Crystal record: Ag5Cu4 (Fmmm)

The starting structure is a calculated one from the Open Quantum Materials Database.

r2SCAN: meta-GGA DFT (our DFT code), gave the structure
PBEsol: plane-wave DFT (our DFT code), relaxed for itself
PET-MAD-S 1.6: machine-learned potential, relaxed for itself

Computing times, on virtual CPUs of a shared AMD EPYC server
Method | k-points | One run
r2SCAN (our DFT code) | 11×11×2 | 96 s on 1 CPU
r2SCAN (VASP) | 11×11×2 | not given
PBEsol (our DFT code) | 11×11×2 | 64 s on 1 CPU
r2SCAN+D4 (our DFT code) | 11×11×2 | 56 s on 1 CPU
HSE06 (our DFT code) | 10×10×2 | 88 s on 6 CPUs
PET-MAD-S 1.6 | n/a | under 1 s on 1 CPU
One run is the wall time to compute the 9-atom cell from scratch, at fixed geometry with those k-points, plus any analysis of its bands, orbitals and charges, which differs between methods.

The relaxed crystal lies within 0.1 Å of the higher symmetry I4/mmm. In a test of crystals so near a higher symmetry, about one in twenty had stopped over 1 meV per atom short of its minimum. The density of states is a broadened average over interpolated bands, and can be 20% or more from the value at the Fermi level itself.

The crystal is orthorhombic (Fmmm). Its primitive cell in fractional coordinates:
a, b, c = 2.868, 2.868, 16.211 Å; α, β, γ = 95.06°, 95.06°, 90.22°
Cu 0.2283 0.2283 0.4566
Cu 0.7717 0.7717 0.5434
Cu 0.3149 0.3149 0.6299
Cu 0.6851 0.6851 0.3701
Ag 0 0 0
Ag 0.1301 0.1301 0.2601
Ag 0.8699 0.8699 0.7399
Ag 0.435 0.435 0.87
Ag 0.565 0.565 0.13

At 0 K, PBEsol finds no imaginary vibration at the zone centre. In r2SCAN it is unstable against its elements.

Property | r2SCAN | PBEsol | PET-MAD-S 1.6
Formation energy (eV/atom) | 0.042 | 0.038 | 0.045
Volume per atom (Å³) | 14.70 | 14.31 | 14.74
Bulk modulus (GPa) | n/a | 133 | 101
Density of states at E_F (states/eV per atom) | 0.27 | 0.29 | n/a
Shear modulus (GPa) | n/a | 36 | 33
Debye temperature from elasticity (K) | n/a | 261 | 247
Highest phonon at Γ (cm⁻¹) | n/a | 236 | 229

It has no band gap in r2SCAN. It has none in HSE06 either.